Relaxed structures: CaAl2O4

Biaxial strain was applied to CaAl2O4 in the (001) plane. Positive strain is tensile. The atoms and the rest of the lattice relaxed, so that the only stress is the imposed one.

CaAl2O4 (Pnma), relaxed in r2SCAN (VASP):
{"group": "Pnma", "cell": {"a": 8.914, "b": 2.868, "c": 10.32}, "sites": [["Al", "4c", 0.0617, 0.25, 0.6109], ["Al", "4c", 0.0814, 0.25, 0.1027], ["Ca", "4c", 0.2422, 0.25, 0.8439], ["O", "4c", 0.026, 0.75, 0.2155], ["O", "4c", 0.0769, 0.25, 0.4281], ["O", "4c", 0.114, 0.75, 0.9808], ["O", "4c", 0.2033, 0.75, 0.6529]]}

CaAl2O4 (Pnma), relaxed in PBEsol (Quantum ESPRESSO):
{"group": "Pnma", "cell": {"a": 8.899, "b": 2.875, "c": 10.314}, "sites": [["Al", "4c", 0.0622, 0.25, 0.6112], ["Al", "4c", 0.0815, 0.25, 0.1031], ["Ca", "4c", 0.2422, 0.25, 0.8444], ["O", "4c", 0.0259, 0.75, 0.2157], ["O", "4c", 0.0782, 0.25, 0.4278], ["O", "4c", 0.1151, 0.75, 0.9799], ["O", "4c", 0.2038, 0.75, 0.6546]]}

CaAl2O4 (Pnma), -3% biaxial strain in the (001) plane, relaxed in r2SCAN (VASP):
{"group": "Pnma", "cell": {"a": 8.647, "b": 2.782, "c": 10.525}, "sites": [["Al", "4c", 0.0625, 0.25, 0.6096], ["Al", "4c", 0.0832, 0.25, 0.1013], ["Ca", "4c", 0.2399, 0.25, 0.8406], ["O", "4c", 0.0264, 0.75, 0.2146], ["O", "4c", 0.0783, 0.25, 0.4282], ["O", "4c", 0.1166, 0.75, 0.9812], ["O", "4c", 0.2032, 0.75, 0.6525]]}

CaAl2O4 (Pnma), -3% biaxial strain in the (001) plane, relaxed in PBEsol (Quantum ESPRESSO):
{"group": "Pnma", "cell": {"a": 8.632, "b": 2.789, "c": 10.518}, "sites": [["Al", "4c", 0.063, 0.25, 0.61], ["Al", "4c", 0.0829, 0.25, 0.1017], ["Ca", "4c", 0.24, 0.25, 0.8412], ["O", "4c", 0.026, 0.75, 0.2149], ["O", "4c", 0.0795, 0.25, 0.428], ["O", "4c", 0.1177, 0.75, 0.9805], ["O", "4c", 0.2037, 0.75, 0.6543]]}

CaAl2O4 (Pnma), -1.5% biaxial strain in the (001) plane, relaxed in r2SCAN (VASP):
{"group": "Pnma", "cell": {"a": 8.781, "b": 2.825, "c": 10.42}, "sites": [["Al", "4c", 0.0621, 0.25, 0.6103], ["Al", "4c", 0.0824, 0.25, 0.102], ["Ca", "4c", 0.241, 0.25, 0.8423], ["O", "4c", 0.0261, 0.75, 0.2151], ["O", "4c", 0.0776, 0.25, 0.4281], ["O", "4c", 0.1153, 0.75, 0.9811], ["O", "4c", 0.2033, 0.75, 0.6527]]}

CaAl2O4 (Pnma), -1.5% biaxial strain in the (001) plane, relaxed in PBEsol (Quantum ESPRESSO):
{"group": "Pnma", "cell": {"a": 8.766, "b": 2.832, "c": 10.414}, "sites": [["Al", "4c", 0.0625, 0.25, 0.6106], ["Al", "4c", 0.0823, 0.25, 0.1025], ["Ca", "4c", 0.241, 0.25, 0.8428], ["O", "4c", 0.0259, 0.75, 0.2154], ["O", "4c", 0.0788, 0.25, 0.4279], ["O", "4c", 0.1164, 0.75, 0.9803], ["O", "4c", 0.2037, 0.75, 0.6544]]}

CaAl2O4 (Pnma), +1.5% biaxial strain in the (001) plane, relaxed in r2SCAN (VASP):
{"group": "Pnma", "cell": {"a": 9.048, "b": 2.911, "c": 10.224}, "sites": [["Al", "4c", 0.0614, 0.25, 0.6114], ["Al", "4c", 0.0802, 0.25, 0.1033], ["Ca", "4c", 0.2435, 0.25, 0.8455], ["O", "4c", 0.0259, 0.75, 0.2159], ["O", "4c", 0.0762, 0.25, 0.4281], ["O", "4c", 0.1128, 0.75, 0.9804], ["O", "4c", 0.2034, 0.75, 0.6532]]}

CaAl2O4 (Pnma), +1.5% biaxial strain in the (001) plane, relaxed in PBEsol (Quantum ESPRESSO):
{"group": "Pnma", "cell": {"a": 9.033, "b": 2.918, "c": 10.218}, "sites": [["Al", "4c", 0.062, 0.25, 0.6116], ["Al", "4c", 0.0804, 0.25, 0.1037], ["Ca", "4c", 0.2436, 0.25, 0.846], ["O", "4c", 0.026, 0.75, 0.216], ["O", "4c", 0.0775, 0.25, 0.4278], ["O", "4c", 0.1139, 0.75, 0.9795], ["O", "4c", 0.2039, 0.75, 0.6548]]}

CaAl2O4 (Pnma), +3% biaxial strain in the (001) plane, relaxed in r2SCAN (VASP):
{"group": "Pnma", "cell": {"a": 9.182, "b": 2.954, "c": 10.131}, "sites": [["Al", "4c", 0.0612, 0.25, 0.6118], ["Al", "4c", 0.0786, 0.25, 0.1038], ["Ca", "4c", 0.245, 0.25, 0.847], ["O", "4c", 0.026, 0.75, 0.2162], ["O", "4c", 0.0757, 0.25, 0.428], ["O", "4c", 0.1116, 0.75, 0.9798], ["O", "4c", 0.2033, 0.75, 0.6535]]}

CaAl2O4 (Pnma), +3% biaxial strain in the (001) plane, relaxed in PBEsol (Quantum ESPRESSO):
{"group": "Pnma", "cell": {"a": 9.166, "b": 2.961, "c": 10.125}, "sites": [["Al", "4c", 0.0618, 0.25, 0.612], ["Al", "4c", 0.079, 0.25, 0.1042], ["Ca", "4c", 0.2451, 0.25, 0.8475], ["O", "4c", 0.0263, 0.75, 0.2163], ["O", "4c", 0.077, 0.25, 0.4277], ["O", "4c", 0.1127, 0.75, 0.9789], ["O", "4c", 0.2039, 0.75, 0.655]]}

CaAl2O4 (Pnma), +3% biaxial strain in the (001) plane, other dimensions held, relaxed in r2SCAN (VASP):
{"group": "Pnma", "cell": {"a": 9.182, "b": 2.954, "c": 10.32}, "sites": [["Al", "4c", 0.0608, 0.25, 0.6114], ["Al", "4c", 0.0792, 0.25, 0.1033], ["Ca", "4c", 0.2439, 0.25, 0.8462], ["O", "4c", 0.0267, 0.75, 0.2158], ["O", "4c", 0.0755, 0.25, 0.4284], ["O", "4c", 0.1116, 0.75, 0.9804], ["O", "4c", 0.2025, 0.75, 0.6534]]}

CaAl2O4 (Pnma), +3% biaxial strain in the (001) plane, other dimensions held, relaxed in PBEsol (Quantum ESPRESSO):
{"group": "Pnma", "cell": {"a": 9.166, "b": 2.961, "c": 10.314}, "sites": [["Al", "4c", 0.0614, 0.25, 0.6117], ["Al", "4c", 0.0795, 0.25, 0.1037], ["Ca", "4c", 0.244, 0.25, 0.8468], ["O", "4c", 0.0268, 0.75, 0.216], ["O", "4c", 0.0768, 0.25, 0.4282], ["O", "4c", 0.1127, 0.75, 0.9794], ["O", "4c", 0.2031, 0.75, 0.6548]]}
